Relaxed structures: SiGe

In SiGe, one Si atom in 15 (site 5 of 5) was replaced by Al, Mn or In. All runs used one cell of 30 atoms, in which the atoms and the lattice relaxed.

Al substituting for Si (site 5 of 5) in SiGe (P1), 1 in 15, relaxed in r2SCAN (VASP):
30
Lattice="-1.5162 3.9341 5.3539 1.5353 7.8385 -5.3267 -8.7111 -1.9885 -5.3362" pbc="T T T"
Ge -7.526 3.892 -9.27
Si -6.01 3.901 -7.428
Si -6.026 7.821 -7.403
Si -6.398 1.94 -6.141
Si -6.399 5.845 -6.136
Ge -8.67 1.928 -5.326
Ge -8.65 5.889 -5.322
Ge -2.696 5.871 -5.096
Si -4.928 1.955 -4.293
Si -4.941 5.874 -4.295
Si -4.923 9.786 -4.256
Ge -9.091 -0.039 -3.933
Ge -9.087 3.906 -3.94
Al -1.137 5.887 -3.205
Si -1.131 9.799 -3.181
Ge -5.315 -0.009 -2.96
Ge -5.3 3.912 -2.942
Ge -5.288 7.814 -2.928
Si -7.553 3.916 -2.082
Ge -1.546 3.88 -1.85
Ge -1.536 7.868 -1.83
Si -3.806 -0.014 -1.088
Si -3.792 3.899 -1.056
Si -3.788 7.869 -1.06
Si -7.902 1.955 -0.798
Ge -10.162 1.941 0.01
Ge -4.189 1.937 0.275
Ge -4.165 5.884 0.266
Si -2.659 5.887 2.152
Ge -3.05 3.921 3.471

Al substituting for Si (site 5 of 5) in SiGe (P1), 1 in 15, relaxed in PBEsol (GPAW):
30
Lattice="-1.5201 3.9414 5.3645 1.5398 7.8498 -5.3346 -8.7285 -1.9933 -5.3445" pbc="T T T"
Ge -7.537 3.9 -9.282
Si -6.019 3.906 -7.434
Si -6.036 7.831 -7.408
Si -6.41 1.942 -6.151
Si -6.41 5.852 -6.147
Ge -8.685 1.93 -5.331
Ge -8.664 5.9 -5.328
Ge -2.706 5.878 -5.104
Si -4.94 1.957 -4.303
Si -4.957 5.882 -4.303
Si -4.935 9.8 -4.262
Ge -9.108 -0.041 -3.937
Ge -9.104 3.914 -3.946
Al -1.139 5.896 -3.212
Si -1.132 9.812 -3.184
Ge -5.328 -0.01 -2.967
Ge -5.312 3.917 -2.946
Ge -5.298 7.823 -2.932
Si -7.568 3.924 -2.082
Ge -1.547 3.886 -1.85
Ge -1.538 7.877 -1.827
Si -3.814 -0.014 -1.092
Si -3.801 3.904 -1.056
Si -3.797 7.88 -1.06
Si -7.914 1.959 -0.8
Ge -10.179 1.946 0.011
Ge -4.199 1.938 0.277
Ge -4.175 5.892 0.268
Si -2.664 5.895 2.157
Ge -3.055 3.926 3.481

Mn substituting for Si (site 5 of 5) in SiGe (P1), 1 in 15, spin-polarized, relaxed in r2SCAN (VASP):
30
Lattice="-1.5329 3.9436 5.3174 1.4612 7.8702 -5.3252 -8.711 -1.9125 -5.3319" pbc="T T T"
Si -6.056 3.965 -7.415
Si -6.118 7.914 -7.407
Si -6.459 5.931 -6.154
Si -6.401 1.997 -6.137
Ge -8.73 5.928 -5.381
Ge -8.669 1.983 -5.329
Ge -8.761 9.86 -5.314
Ge -2.788 5.997 -5.073
Si -4.939 2.008 -4.295
Si -5.035 5.955 -4.282
Ge -9.111 3.966 -3.974
Ge -9.104 0.028 -3.935
Ge -9.113 7.854 -3.937
Mn -1.203 5.938 -3.198
Ge -5.33 0.051 -2.958
Ge -5.333 3.972 -2.957
Ge -5.352 7.924 -2.94
Si -7.592 3.972 -2.102
Ge -1.506 3.891 -1.89
Ge -1.651 7.952 -1.899
Si -3.819 0.054 -1.093
Si -3.791 3.988 -1.112
Si -3.864 7.961 -1.041
Si -7.943 2.01 -0.802
Ge -4.191 2.026 0.233
Ge -4.192 5.945 0.236
Si -6.47 2.021 1.038
Si -2.686 2.013 2.109
Si -2.68 5.894 2.107
Ge -3.077 3.954 3.448

Mn substituting for Si (site 5 of 5) in SiGe (P1), 1 in 15, spin-polarized, relaxed in PBEsol (GPAW):
30
Lattice="-1.512 3.9465 5.3366 1.4868 7.8577 -5.3177 -8.7179 -1.9573 -5.355" pbc="T T T"
Ge -7.619 3.905 -9.231
Si -6.049 3.934 -7.415
Si -6.091 7.876 -7.414
Si -6.398 1.961 -6.152
Si -6.435 5.902 -6.151
Ge -8.673 1.965 -5.365
Ge -8.707 5.921 -5.347
Ge -8.719 9.821 -5.31
Ge -2.722 5.911 -5.05
Si -4.94 1.97 -4.303
Si -4.996 5.909 -4.293
Ge -9.099 0.005 -3.965
Ge -9.096 3.935 -3.979
Mn -1.196 5.929 -3.197
Ge -5.323 0.01 -2.96
Ge -5.328 3.933 -2.962
Ge -5.321 7.876 -2.945
Si -7.585 3.938 -2.1
Ge -1.508 3.924 -1.925
Ge -1.564 7.893 -1.887
Si -3.814 0.007 -1.082
Si -3.786 3.953 -1.113
Si -3.814 7.905 -1.059
Si -7.927 1.977 -0.804
Ge -4.177 1.989 0.236
Ge -4.173 5.911 0.238
Si -6.457 1.99 1.036
Si -2.67 1.997 2.116
Si -2.663 5.89 2.114
Ge -3.055 3.945 3.466

In substituting for Si (site 5 of 5) in SiGe (P1), 1 in 15, relaxed in r2SCAN (VASP):
30
Lattice="-1.5223 3.9491 5.3741 1.5411 7.8705 -5.3483 -8.7476 -1.9955 -5.3571" pbc="T T T"
Si -6.005 3.917 -7.445
Si -6.048 7.853 -7.428
Si -6.426 1.949 -6.17
Si -6.429 5.866 -6.174
Ge -8.701 1.929 -5.328
Ge -8.669 5.907 -5.338
Ge -2.79 5.9 -5.196
Si -4.954 1.966 -4.317
Si -4.994 5.898 -4.319
Si -4.953 9.824 -4.272
Ge -9.126 3.924 -3.952
Ge -8.97 7.87 -3.958
Ge -9.123 -0.045 -3.939
In -1.139 5.911 -3.223
Ge -5.341 -0.003 -2.982
Ge -5.32 3.929 -2.959
Ge -5.3 7.84 -2.949
Si -7.578 3.936 -2.096
Ge -1.574 3.811 -1.794
Ge -1.559 7.985 -1.774
Si -3.827 -0.003 -1.11
Si -3.82 7.896 -1.069
Si -3.829 3.903 -1.046
Si -7.923 1.972 -0.811
Ge -10.185 1.967 -0.005
Ge -4.22 1.935 0.284
Ge -4.185 5.907 0.27
Si -2.676 1.977 2.15
Si -2.672 5.896 2.161
Ge -3.059 3.932 3.483

In substituting for Si (site 5 of 5) in SiGe (P1), 1 in 15, relaxed in PBEsol (GPAW):
30
Lattice="-1.5257 3.9549 5.3824 1.5474 7.8792 -5.3537 -8.7593 -2.0014 -5.361" pbc="T T T"
Si -6.012 3.917 -7.447
Si -6.051 7.859 -7.428
Si -6.433 1.947 -6.176
Si -6.434 5.869 -6.18
Ge -8.709 1.928 -5.328
Ge -8.677 5.914 -5.339
Ge -2.786 5.907 -5.192
Si -4.96 1.966 -4.324
Si -5.002 5.903 -4.322
Si -4.96 9.832 -4.274
Ge -9.136 3.928 -3.955
Ge -8.992 7.878 -3.953
Ge -9.134 -0.049 -3.939
In -1.141 5.917 -3.224
Ge -5.35 -0.005 -2.986
Ge -5.325 3.93 -2.961
Ge -5.307 7.845 -2.948
Si -7.586 3.939 -2.093
Ge -1.571 3.824 -1.798
Ge -1.557 7.986 -1.778
Si -3.83 -0.003 -1.112
Si -3.824 7.904 -1.066
Si -3.833 3.907 -1.046
Si -7.932 1.973 -0.81
Ge -10.199 1.967 -0.001
Ge -4.228 1.936 0.286
Ge -4.191 5.913 0.273
Si -2.68 1.979 2.151
Si -2.674 5.904 2.164
Ge -3.062 3.937 3.49
